Relaxed structures: Cr3Fe3Ir2

In Cr3Fe3Ir2, one Fe atom in 9 was replaced by Mn, Ni or Pt. All runs used one cell of 24 atoms, in which the atoms and the lattice relaxed.

Mn substituting for Fe in Cr3Fe3Ir2 (P-6m2), 1 in 9, relaxed in LDA (VASP) (doubtful):
24
Lattice="5.0914 0 4.0124 -2.5454 4.4042 4.0121 -2.5454 -4.4042 4.0121" pbc="T T T"
Ir -0.005 -0.002 2.012
Cr -1.216 -3.634 4.008
Ir -2.545 -1.467 4.012
Cr 0.003 -1.539 4.017
Ir 2.545 -1.472 4.017
Cr -1.333 0.771 4.014
Cr 1.333 0.77 4.018
Cr 3.762 0.77 4.016
Cr -2.545 2.872 4.012
Ir 0.001 2.933 4.007
Mn 0 -4.313 6.018
Fe -1.195 -2.245 6.011
Fe 1.196 -2.245 6.025
Ir 0 -0.001 6.018
Fe -2.542 0.089 6.025
Fe 2.542 0.089 6.012
Fe -3.738 2.154 6.02
Fe -1.352 2.158 6.013
Fe 1.352 2.158 6.023
Fe 3.739 2.154 6.016
Cr -0.002 -1.539 8.02
Cr -1.332 0.77 8.019
Cr 1.334 0.771 8.022
Ir 0.006 -0.002 10.025

Ni substituting for Fe in Cr3Fe3Ir2 (P-6m2), 1 in 9, relaxed in LDA (VASP):
24
Lattice="5.0816 0 4.0148 -2.541 4.4058 4.015 -2.541 -4.4058 4.015" pbc="T T T"
Ir 0.004 0.006 2.005
Ir -2.541 -1.467 4.015
Cr -0.002 -1.537 4.019
Ir 2.544 -1.464 4.024
Cr -1.334 0.768 4.014
Cr 1.324 0.766 4.03
Cr 3.757 0.766 4.029
Cr -2.541 2.864 4.015
Ni 0 -4.357 6.022
Fe -1.219 -2.23 6.028
Fe 1.218 -2.23 6.017
Ir 0 0.005 6.022
Fe -2.545 0.086 6.014
Fe 2.544 0.086 6.031
Fe -3.744 2.165 6.022
Fe -1.349 2.153 6.027
Fe 1.349 2.153 6.018
Fe 3.743 2.165 6.023
Ir -2.544 -1.464 8.021
Cr 0.002 -1.537 8.026
Cr -3.758 0.766 8.015
Cr -1.324 0.766 8.015
Cr 1.333 0.768 8.03
Ir -0.004 0.006 10.04

Pt substituting for Fe in Cr3Fe3Ir2 (P-6m2), 1 in 9, relaxed in LDA (VASP):
24
Lattice="5.1245 0 4.0447 -2.5619 4.4178 4.0442 -2.5619 -4.4178 4.0442" pbc="T T T"
Ir -0.049 0.005 2.027
Ir -2.562 -1.467 4.044
Cr -0.001 -1.541 4.048
Cr -2.562 2.869 4.044
Ir 2.568 -1.509 4.115
Cr -1.35 0.768 4.051
Cr 1.324 0.78 4.092
Cr 3.81 0.779 4.082
Pt 0 -4.381 6.067
Fe -1.236 -2.21 6.051
Fe 1.237 -2.21 6.082
Ir 0 0.005 6.067
Fe -2.55 0.086 6.06
Fe 2.551 0.086 6.073
Fe -3.755 2.168 6.081
Fe -1.363 2.16 6.068
Fe 1.364 2.16 6.065
Fe 3.755 2.168 6.052
Ir -2.567 -1.509 8.018
Cr -1.324 0.78 8.041
Cr 0.002 -1.541 8.085
Cr -3.81 0.779 8.051
Cr 1.351 0.768 8.083
Ir 0.05 0.005 10.106
